Magnetic moments of Li4Co3AlO8 (R-3m)

The starting structure is that of Li4CrFe3O8 (R-3m), with Fe replaced by Co, and Cr replaced by Al.

VASP relaxed the atoms and the lattice in PBE+U, with PBE PAW potentials (Li_sv, O, Al, Co), a 520 eV cutoff, Gaussian smearing of 0.05 eV, U = 3.32 eV on Co d and 5×5×5 k-points along the computed cell's own vectors. r2SCAN was run once at that geometry, with no U, from the same starting spins. The spins are collinear and spin–orbit coupling is left out, so no moment has an orbital part. An atom's moment is the part within a sphere round it, so the atoms' moments needn't add up to the cell's.

Computing times, on virtual CPUs of a shared Intel Xeon server
Method | k-points | Work | Runs | Total CPU time
PBE+U (VASP) | 5×5×5 | 1 cell of 16 atoms, relaxed | 7 | 2.6 h
r2SCAN (VASP) | 5×5×5 | 1 cell of 16 atoms, fixed geometry | 1 | 8.9 min
A total includes any relaxation, mostly from another method's geometry, and further runs for band edges, spin states, other properties or references, whose cells and meshes can differ.

The PBE+U formation energy is against the pure elements, each relaxed by the same method but with no U on Co. It includes the fitted corrections of Wang et al. (2021) that the Materials Project uses: −0.687 eV for each O and −1.638 eV for each Co. In a test on known compounds, such values lay typically 0.05 eV per atom from measured enthalpies, and over 0.18 in one case of ten. It doesn't show whether the crystal is stable against other compounds.

Net spin moment of the 16-atom cell: PBE+U gives 0.00 μB, r2SCAN gives 0.00 μB
Formation energy: PBE+U gives −2.105 eV/atom
Volume: PBE+U gives 8.19 Å³ per atom

In PBE+U the state given has no atom with a moment of 0.1 μB or more, and a gap at the computed k-points. Its spins started with sizes of 0.6 μB on Co. The crystal was first relaxed from a start with parallel spins, and one other pattern of signs was then tried at that geometry. That ended with much the same moments as the first. An order that wasn't tried may lie lower. The same was done from high starting moments on Co, which ended 112 meV per atom higher, with up to 3.1 μB on Co. The relaxation kept the symmetry of the atoms and their starting spins. Any distortions of under 0.02 Å were then averaged out.

The crystal is trigonal (R-3m). Its 16-atom cell in extended XYZ format, in Å:
16
Lattice="2.8252 1.6311 4.7379 -2.8252 1.6311 4.7379 0 -3.2623 4.7379" pbc="T T T"
Li -1.413 0.816 2.369
Li 0 0 7.107
Li 0 -1.631 2.369
Li 1.413 0.816 2.369
O 0 0 3.709
O 0 1.65 8.438
O 1.429 -0.825 8.438
O -1.429 -0.825 8.438
O 0 -1.65 5.775
O 0 0 10.504
O 1.429 0.825 5.775
O -1.429 0.825 5.775
Al 0 0 0
Co 1.413 -0.816 4.738
Co -1.413 -0.816 4.738
Co 0 1.631 4.738

Spin moments in μB, in the same order of atoms:
PBE+U: 0.00 0.00 0.00 0.00 0.00 0.00 0.00 0.00 0.00 0.00 0.00 0.00 0.00 0.00 0.00 0.00
r2SCAN: 0.00 0.00 0.00 0.00 0.00 0.00 0.00 0.00 0.00 0.00 0.00 0.00 0.00 0.00 0.00 0.00